Relaxed structures: BaYB12

In BaYB12, one Ba atom in 4 was replaced by K or La. All runs used one cell of 56 atoms, in which the atoms and the lattice relaxed.

BaYB12 (Fm-3m), relaxed in r2SCAN (our DFT code):
{"group": "Fm-3m", "cell": {"a": 8.346}, "sites": [["B", "48g", 0.1008, 0.25, 0.25], ["Ba", "4a", 0, 0, 0], ["Y", "4b", 0, 0, 0.5]]}

BaYB12 (Fm-3m), relaxed in PBEsol (our DFT code):
{"group": "Fm-3m", "cell": {"a": 8.307}, "sites": [["B", "48g", 0.1006, 0.25, 0.25], ["Ba", "4a", 0, 0, 0], ["Y", "4b", 0, 0, 0.5]]}

BaYB12 (Fm-3m), relaxed in OFR2 (VASP):
{"group": "Fm-3m", "cell": {"a": 8.347}, "sites": [["B", "48g", 0.1004, 0.25, 0.25], ["Ba", "4a", 0, 0, 0], ["Y", "4b", 0, 0, 0.5]]}

BaYB12 (Fm-3m), relaxed in r2SCAN+SOC (our DFT code):
{"group": "Fm-3m", "cell": {"a": 8.347}, "sites": [["B", "48g", 0.1008, 0.25, 0.25], ["Ba", "4a", 0, 0, 0], ["Y", "4b", 0, 0, 0.5]]}

BaYB12 (Fm-3m), relaxed in HSE06 (our DFT code):
{"group": "Fm-3m", "cell": {"a": 8.325}, "sites": [["B", "48g", 0.1009, 0.25, 0.25], ["Ba", "4a", 0, 0, 0], ["Y", "4b", 0, 0, 0.5]]}

BaYB12 (Fm-3m), relaxed in HISS (our DFT code):
{"group": "Fm-3m", "cell": {"a": 8.3}, "sites": [["B", "48g", 0.1011, 0.25, 0.25], ["Ba", "4a", 0, 0, 0], ["Y", "4b", 0, 0, 0.5]]}

K substituting for Ba in BaYB12 (Fm-3m), 1 in 4, relaxed in r2SCAN (our DFT code):
{"group": "Pm-3m", "cell": {"a": 8.333}, "sites": [["B", "24m", 0.1006, 0.2491, 0.2491], ["B", "24m", 0.2498, 0.2498, 0.3988], ["Ba", "3c", 0, 0.5, 0.5], ["K", "1a", 0, 0, 0], ["Y", "1b", 0.5, 0.5, 0.5], ["Y", "3d", 0, 0, 0.5]]}

K substituting for Ba in BaYB12 (Fm-3m), 1 in 4, relaxed in PBEsol (our DFT code):
{"group": "Pm-3m", "cell": {"a": 8.297}, "sites": [["B", "24m", 0.1005, 0.2493, 0.2493], ["B", "24m", 0.2499, 0.2499, 0.3991], ["Ba", "3c", 0, 0.5, 0.5], ["K", "1a", 0, 0, 0], ["Y", "1b", 0.5, 0.5, 0.5], ["Y", "3d", 0, 0, 0.5]]}

K substituting for Ba in BaYB12 (Fm-3m), 1 in 4, relaxed in OFR2 (VASP):
{"group": "Pm-3m", "cell": {"a": 8.336}, "sites": [["B", "24m", 0.1003, 0.2492, 0.2492], ["B", "24m", 0.2498, 0.2498, 0.3993], ["Ba", "3c", 0, 0.5, 0.5], ["K", "1a", 0, 0, 0], ["Y", "1b", 0.5, 0.5, 0.5], ["Y", "3d", 0, 0, 0.5]]}

K substituting for Ba in BaYB12 (Fm-3m), 1 in 4, relaxed in r2SCAN+SOC (our DFT code):
{"group": "Pm-3m", "cell": {"a": 8.334}, "sites": [["B", "24m", 0.1006, 0.2491, 0.2491], ["B", "24m", 0.2498, 0.2498, 0.3989], ["Ba", "3c", 0, 0.5, 0.5], ["K", "1a", 0, 0, 0], ["Y", "1b", 0.5, 0.5, 0.5], ["Y", "3d", 0, 0, 0.5]]}

K substituting for Ba in BaYB12 (Fm-3m), 1 in 4, relaxed in HSE06 (our DFT code):
{"group": "Pm-3m", "cell": {"a": 8.314}, "sites": [["B", "24m", 0.1008, 0.2492, 0.2492], ["B", "24m", 0.2498, 0.2498, 0.3988], ["Ba", "3c", 0, 0.5, 0.5], ["K", "1a", 0, 0, 0], ["Y", "1b", 0.5, 0.5, 0.5], ["Y", "3d", 0, 0, 0.5]]}

K substituting for Ba in BaYB12 (Fm-3m), 1 in 4, relaxed in HISS (our DFT code):
{"group": "Pm-3m", "cell": {"a": 8.288}, "sites": [["B", "24m", 0.101, 0.2492, 0.2492], ["B", "24m", 0.2498, 0.2498, 0.3985], ["Ba", "3c", 0, 0.5, 0.5], ["K", "1a", 0, 0, 0], ["Y", "1b", 0.5, 0.5, 0.5], ["Y", "3d", 0, 0, 0.5]]}

La substituting for Ba in BaYB12 (Fm-3m), 1 in 4, relaxed in r2SCAN (our DFT code):
{"group": "Pm-3m", "cell": {"a": 8.32}, "sites": [["B", "24m", 0.1, 0.249, 0.249], ["B", "24m", 0.2491, 0.2491, 0.399], ["Ba", "3c", 0, 0.5, 0.5], ["La", "1a", 0, 0, 0], ["Y", "1b", 0.5, 0.5, 0.5], ["Y", "3d", 0, 0, 0.5]]}

La substituting for Ba in BaYB12 (Fm-3m), 1 in 4, relaxed in PBEsol (our DFT code):
{"group": "Pm-3m", "cell": {"a": 8.281}, "sites": [["B", "24m", 0.0999, 0.249, 0.249], ["B", "24m", 0.2491, 0.2491, 0.3992], ["Ba", "3c", 0, 0.5, 0.5], ["La", "1a", 0, 0, 0], ["Y", "1b", 0.5, 0.5, 0.5], ["Y", "3d", 0, 0, 0.5]]}

La substituting for Ba in BaYB12 (Fm-3m), 1 in 4, relaxed in OFR2 (VASP):
{"group": "Pm-3m", "cell": {"a": 8.321}, "sites": [["B", "24m", 0.0996, 0.249, 0.249], ["B", "24m", 0.2491, 0.2491, 0.3994], ["Ba", "3c", 0, 0.5, 0.5], ["La", "1a", 0, 0, 0], ["Y", "1b", 0.5, 0.5, 0.5], ["Y", "3d", 0, 0, 0.5]]}

La substituting for Ba in BaYB12 (Fm-3m), 1 in 4, relaxed in r2SCAN+SOC (our DFT code):
{"group": "Pm-3m", "cell": {"a": 8.321}, "sites": [["B", "24m", 0.1, 0.249, 0.249], ["B", "24m", 0.2491, 0.2491, 0.399], ["Ba", "3c", 0, 0.5, 0.5], ["La", "1a", 0, 0, 0], ["Y", "1b", 0.5, 0.5, 0.5], ["Y", "3d", 0, 0, 0.5]]}

La substituting for Ba in BaYB12 (Fm-3m), 1 in 4, relaxed in HSE06 (our DFT code):
{"group": "Pm-3m", "cell": {"a": 8.298}, "sites": [["B", "24m", 0.1001, 0.2491, 0.2491], ["B", "24m", 0.2492, 0.2492, 0.3989], ["Ba", "3c", 0, 0.5, 0.5], ["La", "1a", 0, 0, 0], ["Y", "1b", 0.5, 0.5, 0.5], ["Y", "3d", 0, 0, 0.5]]}

La substituting for Ba in BaYB12 (Fm-3m), 1 in 4, relaxed in HISS (our DFT code):
{"group": "Pm-3m", "cell": {"a": 8.274}, "sites": [["B", "24m", 0.1003, 0.2491, 0.2491], ["B", "24m", 0.2492, 0.2492, 0.3986], ["Ba", "3c", 0, 0.5, 0.5], ["La", "1a", 0, 0, 0], ["Y", "1b", 0.5, 0.5, 0.5], ["Y", "3d", 0, 0, 0.5]]}
